Relaxed structures: Li2CaGe

Films of Li2CaGe with (110) faces were cut to different thicknesses. Each has the bulk's composition, and bare surfaces. Indices refer to the conventional cell of the ordered crystal (Fm-3m). The in-plane lattice was held at the bulk's, and all atoms relaxed.

Li2CaGe (Fm-3m), relaxed in PBEsol (GPAW):
{"group": "Fm-3m", "cell": {"a": 6.573}, "sites": [["Ca", "4a", 0, 0, 0], ["Ge", "4b", 0, 0, 0.5], ["Li", "8c", 0.25, 0.25, 0.25]]}

Li2CaGe (Fm-3m), relaxed in LDA (VASP):
{"group": "Fm-3m", "cell": {"a": 6.452}, "sites": [["Ca", "4a", 0, 0, 0], ["Ge", "4b", 0, 0, 0.5], ["Li", "8c", 0.25, 0.25, 0.25]]}

Li2CaGe (Fm-3m), relaxed in r2SCAN+D3(BJ)-ATM (our DFT code):
{"group": "Fm-3m", "cell": {"a": 6.537}, "sites": [["Ca", "4a", 0, 0, 0], ["Ge", "4b", 0, 0, 0.5], ["Li", "8c", 0.25, 0.25, 0.25]]}

The (110) surface of Li2CaGe (Fm-3m), 6.9 Å film, relaxed in r2SCAN (our DFT code):
12
Lattice="4.6592 0 0 0 6.5891 0 0 0 17.6268" pbc="T T F"
Li 0 1.227 6.035
Li 0 5.362 6.035
Ge 2.33 0 6.569
Ca 2.33 3.295 6.608
Ca 0 0 8.813
Li 2.33 1.553 8.813
Ge 0 3.295 8.813
Li 2.33 5.036 8.813
Ca 2.33 3.295 11.019
Ge 2.33 0 11.057
Li 0 1.227 11.592
Li 0 5.362 11.592

The (110) surface of Li2CaGe (Fm-3m), 6.9 Å film, relaxed in PBEsol (GPAW):
12
Lattice="4.6476 0 0 0 6.5727 0 0 0 17.6268" pbc="T T F"
Li 0 1.247 6.058
Li 0 5.326 6.058
Ge 2.324 0 6.591
Ca 2.324 3.286 6.561
Ca 0 0 8.813
Li 2.324 1.584 8.813
Ge 0 3.286 8.813
Li 2.324 4.988 8.813
Ge 2.324 0 11.036
Ca 2.324 3.286 11.066
Li 0 1.247 11.569
Li 0 5.326 11.569

The (110) surface of Li2CaGe (Fm-3m), 6.9 Å film, relaxed in LDA (VASP):
12
Lattice="4.563 0 0 0 6.453 0 0 0 17.6268" pbc="T T F"
Li 0 1.224 6.112
Li 0 5.229 6.112
Ge 2.281 0 6.635
Ca 2.281 3.227 6.599
Ca 0 0 8.813
Li 2.281 1.563 8.813
Ge 0 3.227 8.813
Li 2.281 4.89 8.813
Ge 2.281 0 10.992
Ca 2.281 3.227 11.028
Li 0 1.224 11.515
Li 0 5.229 11.515

The (110) surface of Li2CaGe (Fm-3m), 6.9 Å film, relaxed in r2SCAN+D3(BJ)-ATM (our DFT code):
12
Lattice="4.6223 0 0 0 6.537 0 0 0 17.6268" pbc="T T F"
Li 0 1.222 6.052
Li 0 5.315 6.052
Ge 2.311 0 6.58
Ca 2.311 3.268 6.6
Ca 0 0 8.813
Li 2.311 1.557 8.813
Ge 0 3.268 8.813
Li 2.311 4.98 8.813
Ge 2.311 0 11.047
Ca 2.311 3.268 11.026
Li 0 1.222 11.574
Li 0 5.315 11.574

The (110) surface of Li2CaGe (Fm-3m), 9.3 Å film, relaxed in r2SCAN (our DFT code):
16
Lattice="4.6592 0 0 0 6.5891 0 0 0 19.9402" pbc="T T F"
Li 0 1.26 4.926
Li 0 5.329 4.926
Ge 2.33 0 5.8
Ca 2.33 3.295 6.617
Ca 0 0 7.774
Ge 0 3.295 8.661
Li 2.33 1.814 9.262
Li 2.33 4.775 9.262
Li 0 1.48 10.678
Li 0 5.109 10.678
Ge 2.33 0 11.279
Ca 2.33 3.295 12.166
Ca 0 0 13.324
Ge 0 3.295 14.14
Li 2.33 2.035 15.015
Li 2.33 4.554 15.015

The (110) surface of Li2CaGe (Fm-3m), 9.3 Å film, relaxed in PBEsol (GPAW):
16
Lattice="4.6476 0 0 0 6.5727 0 0 0 19.9402" pbc="T T F"
Li 0 1.28 5.097
Li 0 5.293 5.097
Ge 2.324 0 5.956
Ca 2.324 3.286 6.637
Ca 0 0 7.894
Ge 0 3.286 8.658
Li 2.324 1.773 9.216
Li 2.324 4.8 9.216
Li 0 1.513 10.724
Li 0 5.059 10.724
Ge 2.324 0 11.283
Ca 2.324 3.286 12.046
Ca 0 0 13.304
Ge 0 3.286 13.984
Li 2.324 2.006 14.843
Li 2.324 4.566 14.843

The (110) surface of Li2CaGe (Fm-3m), 9.3 Å film, relaxed in LDA (VASP):
16
Lattice="4.563 0 0 0 6.453 0 0 0 19.9402" pbc="T T F"
Li 0 1.25 5.252
Li 0 5.203 5.252
Ge 2.281 0 6.085
Ca 2.281 3.227 6.715
Ca 0 0 7.998
Ge 0 3.227 8.698
Li 2.281 1.735 9.213
Li 2.281 4.718 9.213
Li 0 1.492 10.727
Li 0 4.961 10.727
Ge 2.281 0 11.242
Ca 2.281 3.227 11.942
Ca 0 0 13.226
Ge 0 3.227 13.855
Li 2.281 1.976 14.688
Li 2.281 4.477 14.688

The (110) surface of Li2CaGe (Fm-3m), 9.3 Å film, relaxed in r2SCAN+D3(BJ)-ATM (our DFT code):
16
Lattice="4.6223 0 0 0 6.537 0 0 0 19.9402" pbc="T T F"
Li 0 1.254 4.976
Li 0 5.283 4.976
Ge 2.311 0 5.844
Ca 2.311 3.268 6.635
Ca 0 0 7.82
Ge 0 3.268 8.682
Li 2.311 1.797 9.256
Li 2.311 4.74 9.256
Li 0 1.471 10.684
Li 0 5.066 10.684
Ge 2.311 0 11.258
Ca 2.311 3.268 12.12
Ca 0 0 13.305
Ge 0 3.268 14.096
Li 2.311 2.014 14.965
Li 2.311 4.523 14.965

The (110) surface of Li2CaGe (Fm-3m), 11.6 Å film, relaxed in r2SCAN (our DFT code):
20
Lattice="4.6592 0 0 0 6.5891 0 0 0 22.2536" pbc="T T F"
Li 0 1.246 5.691
Li 0 5.343 5.691
Ge 2.33 0 6.441
Ca 2.33 3.295 6.717
Ca 0 0 8.441
Ge 0 3.295 8.813
Li 2.33 1.546 8.943
Li 2.33 5.043 8.943
Ge 2.33 0 11.127
Li 0 1.459 11.127
Ca 2.33 3.295 11.127
Li 0 5.13 11.127
Li 2.33 1.546 13.31
Li 2.33 5.043 13.31
Ge 0 3.295 13.44
Ca 0 0 13.812
Ca 2.33 3.295 15.536
Ge 2.33 0 15.813
Li 0 1.246 16.563
Li 0 5.343 16.563

The (110) surface of Li2CaGe (Fm-3m), 11.6 Å film, relaxed in PBEsol (GPAW):
20
Lattice="4.6476 0 0 0 6.5727 0 0 0 22.2536" pbc="T T F"
Li 0 1.263 5.742
Li 0 5.309 5.742
Ge 2.324 0 6.483
Ca 2.324 3.286 6.696
Ca 0 0 8.471
Ge 0 3.286 8.809
Li 2.324 1.553 8.931
Li 2.324 5.02 8.931
Ge 2.324 0 11.127
Li 0 1.467 11.127
Ca 2.324 3.286 11.127
Li 0 5.105 11.127
Li 2.324 1.553 13.322
Li 2.324 5.02 13.322
Ge 0 3.286 13.444
Ca 0 0 13.783
Ca 2.324 3.286 15.557
Ge 2.324 0 15.771
Li 0 1.263 16.511
Li 0 5.309 16.511

The (110) surface of Li2CaGe (Fm-3m), 11.6 Å film, relaxed in LDA (VASP):
20
Lattice="4.563 0 0 0 6.453 0 0 0 22.2536" pbc="T T F"
Li 0 1.238 5.903
Li 0 5.215 5.903
Ge 2.281 0 6.598
Ca 2.281 3.227 6.759
Ca 0 0 8.575
Ge 0 3.227 8.848
Li 2.281 1.538 8.959
Li 2.281 4.915 8.959
Ge 2.281 0 11.127
Li 0 1.461 11.127
Ca 2.281 3.227 11.127
Li 0 4.992 11.127
Li 2.281 1.538 13.295
Li 2.281 4.915 13.295
Ge 0 3.227 13.406
Ca 0 0 13.679
Ca 2.281 3.227 15.495
Ge 2.281 0 15.655
Li 0 1.238 16.351
Li 0 5.215 16.351

The (110) surface of Li2CaGe (Fm-3m), 11.6 Å film, relaxed in r2SCAN+D3(BJ)-ATM (our DFT code):
20
Lattice="4.6223 0 0 0 6.537 0 0 0 22.2536" pbc="T T F"
Li 0 1.239 5.748
Li 0 5.298 5.748
Ge 2.311 0 6.481
Ca 2.311 3.268 6.728
Ca 0 0 8.489
Ge 0 3.268 8.83
Li 2.311 1.546 8.949
Li 2.311 4.991 8.949
Ge 2.311 0 11.127
Li 0 1.459 11.127
Ca 2.311 3.268 11.127
Li 0 5.078 11.127
Li 2.311 1.546 13.304
Li 2.311 4.991 13.304
Ge 0 3.268 13.423
Ca 0 0 13.764
Ca 2.311 3.268 15.526
Ge 2.311 0 15.773
Li 0 1.239 16.505
Li 0 5.298 16.505

The (110) surface of Li2CaGe (Fm-3m), 13.9 Å film, relaxed in r2SCAN (our DFT code):
24
Lattice="4.6592 0 0 0 6.5891 0 0 0 24.567" pbc="T T F"
Li 0 1.26 4.517
Li 0 5.329 4.517
Ge 2.33 0 5.403
Ca 2.33 3.295 6.237
Ca 0 0 7.37
Ge 0 3.295 8.306
Li 2.33 1.774 8.839
Li 2.33 4.815 8.839
Li 0 1.425 10.274
Li 0 5.165 10.274
Ge 2.33 0 10.871
Ca 2.33 3.295 11.609
Ca 0 0 12.958
Ge 0 3.295 13.696
Li 2.33 1.87 14.293
Li 2.33 4.719 14.293
Li 0 1.521 15.728
Li 0 5.068 15.728
Ge 2.33 0 16.261
Ca 2.33 3.295 17.197
Ca 0 0 18.33
Ge 0 3.295 19.164
Li 2.33 2.034 20.049
Li 2.33 4.555 20.049

The (110) surface of Li2CaGe (Fm-3m), 13.9 Å film, relaxed in PBEsol (GPAW):
24
Lattice="4.6476 0 0 0 6.5727 0 0 0 24.567" pbc="T T F"
Li 0 1.28 4.943
Li 0 5.292 4.943
Ge 2.324 0 5.809
Ca 2.324 3.286 6.452
Ca 0 0 7.728
Ge 0 3.286 8.506
Li 2.324 1.674 8.914
Li 2.324 4.899 8.914
Li 0 1.464 10.538
Li 0 5.108 10.538
Ge 2.324 0 11.036
Ca 2.324 3.286 11.464
Ca 0 0 13.103
Ge 0 3.286 13.531
Li 2.324 1.822 14.029
Li 2.324 4.751 14.029
Li 0 1.613 15.653
Li 0 4.96 15.653
Ge 2.324 0 16.061
Ca 2.324 3.286 16.839
Ca 0 0 18.115
Ge 0 3.286 18.758
Li 2.324 2.006 19.624
Li 2.324 4.567 19.624

The (110) surface of Li2CaGe (Fm-3m), 13.9 Å film, relaxed in r2SCAN+D3(BJ)-ATM (our DFT code):
24
Lattice="4.6223 0 0 0 6.537 0 0 0 24.567" pbc="T T F"
Li 0 1.255 4.57
Li 0 5.282 4.57
Ge 2.311 0 5.454
Ca 2.311 3.268 6.278
Ca 0 0 7.427
Ge 0 3.268 8.355
Li 2.311 1.756 8.863
Li 2.311 4.781 8.863
Li 0 1.413 10.309
Li 0 5.124 10.309
Ge 2.311 0 10.886
Ca 2.311 3.268 11.591
Ca 0 0 12.976
Ge 0 3.268 13.681
Li 2.311 1.855 14.258
Li 2.311 4.682 14.258
Li 0 1.512 15.704
Li 0 5.025 15.704
Ge 2.311 0 16.212
Ca 2.311 3.268 17.14
Ca 0 0 18.289
Ge 0 3.268 19.113
Li 2.311 2.013 19.997
Li 2.311 4.524 19.997
